Relaxed structures: MnCo2Sn

One point defect at a time was put into MnCo2Sn: Sn-on-Mn antisite; Sn vacancy; Co-on-Sn antisite. The perfect cell has 32 atoms. Its lattice was held, and the atoms relaxed.

MnCo2Sn (P4/mmm), spin-polarized, relaxed in r2SCAN+rVV10:
{"group": "P4/mmm", "cell": {"a": 4.115, "c": 3.103}, "sites": [["Co", "2e", 0, 0.5, 0.5], ["Mn", "1a", 0, 0, 0], ["Sn", "1c", 0.5, 0.5, 0]]}

A neutral Sn-on-Mn antisite in MnCo2Sn (P4/mmm), 32-atom cell, spin-polarized, relaxed in r2SCAN:
{"group": "I4/mmm", "cell": {"a": 8.262, "c": 12.455}, "sites": [["Co", "16n", 0, 0.2499, 0.3731], ["Co", "16n", 0, 0.2545, 0.1243], ["Mn", "2b", 0, 0, 0.5], ["Mn", "4c", 0, 0.5, 0], ["Mn", "4d", 0, 0.5, 0.25], ["Mn", "4e", 0, 0, 0.2507], ["Sn", "2a", 0, 0, 0], ["Sn", "8f", 0.25, 0.25, 0.25], ["Sn", "8h", 0.2424, 0.2424, 0.5]]}

A neutral Sn-on-Mn antisite in MnCo2Sn (P4/mmm), 32-atom cell, spin-polarized, relaxed in PBEsol:
{"group": "I4/mmm", "cell": {"a": 8.127, "c": 12.54}, "sites": [["Co", "16n", 0, 0.2495, 0.3725], ["Co", "16n", 0, 0.2566, 0.1243], ["Mn", "2b", 0, 0, 0.5], ["Mn", "4c", 0, 0.5, 0], ["Mn", "4d", 0, 0.5, 0.25], ["Mn", "4e", 0, 0, 0.2489], ["Sn", "2a", 0, 0, 0], ["Sn", "8f", 0.25, 0.25, 0.25], ["Sn", "8h", 0.2415, 0.2415, 0.5]]}

A neutral Sn-on-Mn antisite in MnCo2Sn (P4/mmm), 32-atom cell, spin-polarized, relaxed in r2SCAN+rVV10:
{"group": "I4/mmm", "cell": {"a": 8.231, "c": 12.412}, "sites": [["Co", "16n", 0, 0.2499, 0.3731], ["Co", "16n", 0, 0.2546, 0.1243], ["Mn", "2b", 0, 0, 0.5], ["Mn", "4c", 0, 0.5, 0], ["Mn", "4d", 0, 0.5, 0.25], ["Mn", "4e", 0, 0, 0.2502], ["Sn", "2a", 0, 0, 0], ["Sn", "8f", 0.25, 0.25, 0.25], ["Sn", "8h", 0.2425, 0.2425, 0.5]]}

A neutral Sn vacancy in MnCo2Sn (P4/mmm), 32-atom cell, spin-polarized, relaxed in r2SCAN:
{"group": "I4/mmm", "cell": {"a": 8.262, "c": 12.455}, "sites": [["Co", "16n", 0, 0.2327, 0.1131], ["Co", "16n", 0, 0.2515, 0.3751], ["Mn", "8f", 0.25, 0.25, 0.25], ["Mn", "8h", 0.245, 0.245, 0.5], ["Sn", "2b", 0, 0, 0.5], ["Sn", "4c", 0, 0.5, 0], ["Sn", "4d", 0, 0.5, 0.25], ["Sn", "4e", 0, 0, 0.251]]}

A neutral Sn vacancy in MnCo2Sn (P4/mmm), 32-atom cell, spin-polarized, relaxed in PBEsol:
{"group": "I4/mmm", "cell": {"a": 8.127, "c": 12.54}, "sites": [["Co", "16n", 0, 0.2469, 0.1204], ["Co", "16n", 0, 0.248, 0.3746], ["Mn", "8f", 0.25, 0.25, 0.25], ["Mn", "8h", 0.2453, 0.2453, 0], ["Sn", "2b", 0, 0, 0.5], ["Sn", "4c", 0, 0.5, 0], ["Sn", "4d", 0, 0.5, 0.25], ["Sn", "4e", 0, 0, 0.2427]]}

A neutral Sn vacancy in MnCo2Sn (P4/mmm), 32-atom cell, spin-polarized, relaxed in r2SCAN+rVV10:
{"group": "I4/mmm", "cell": {"a": 8.231, "c": 12.412}, "sites": [["Co", "16n", 0, 0.2328, 0.1131], ["Co", "16n", 0, 0.2515, 0.3751], ["Mn", "8f", 0.25, 0.25, 0.25], ["Mn", "8h", 0.2452, 0.2452, 0.5], ["Sn", "2b", 0, 0, 0.5], ["Sn", "4c", 0, 0.5, 0], ["Sn", "4d", 0, 0.5, 0.25], ["Sn", "4e", 0, 0, 0.2509]]}

A neutral Co-on-Sn antisite in MnCo2Sn (P4/mmm), 32-atom cell, spin-polarized, relaxed in r2SCAN:
{"group": "I4/mmm", "cell": {"a": 8.262, "c": 12.455}, "sites": [["Co", "2a", 0, 0, 0], ["Co", "16n", 0, 0.2414, 0.1181], ["Co", "16n", 0, 0.2501, 0.3748], ["Mn", "8f", 0.25, 0.25, 0.25], ["Mn", "8h", 0.2497, 0.2497, 0.5], ["Sn", "2b", 0, 0, 0.5], ["Sn", "4c", 0, 0.5, 0], ["Sn", "4d", 0, 0.5, 0.25], ["Sn", "4e", 0, 0, 0.2479]]}

A neutral Co-on-Sn antisite in MnCo2Sn (P4/mmm), 32-atom cell, spin-polarized, relaxed in PBEsol:
{"group": "I4/mmm", "cell": {"a": 8.127, "c": 12.54}, "sites": [["Co", "2a", 0, 0, 0], ["Co", "16n", 0, 0.2424, 0.1179], ["Co", "16n", 0, 0.2499, 0.3746], ["Mn", "8f", 0.25, 0.25, 0.25], ["Mn", "8h", 0.2491, 0.2491, 0], ["Sn", "2b", 0, 0, 0.5], ["Sn", "4c", 0, 0.5, 0], ["Sn", "4d", 0, 0.5, 0.25], ["Sn", "4e", 0, 0, 0.2468]]}

A neutral Co-on-Sn antisite in MnCo2Sn (P4/mmm), 32-atom cell, spin-polarized, relaxed in r2SCAN+rVV10:
{"group": "I4/mmm", "cell": {"a": 8.231, "c": 12.412}, "sites": [["Co", "2a", 0, 0, 0], ["Co", "16n", 0, 0.2415, 0.1181], ["Co", "16n", 0, 0.2501, 0.3748], ["Mn", "8f", 0.25, 0.25, 0.25], ["Mn", "8h", 0.2497, 0.2497, 0.5], ["Sn", "2b", 0, 0, 0.5], ["Sn", "4c", 0, 0.5, 0], ["Sn", "4d", 0, 0.5, 0.25], ["Sn", "4e", 0, 0, 0.2479]]}
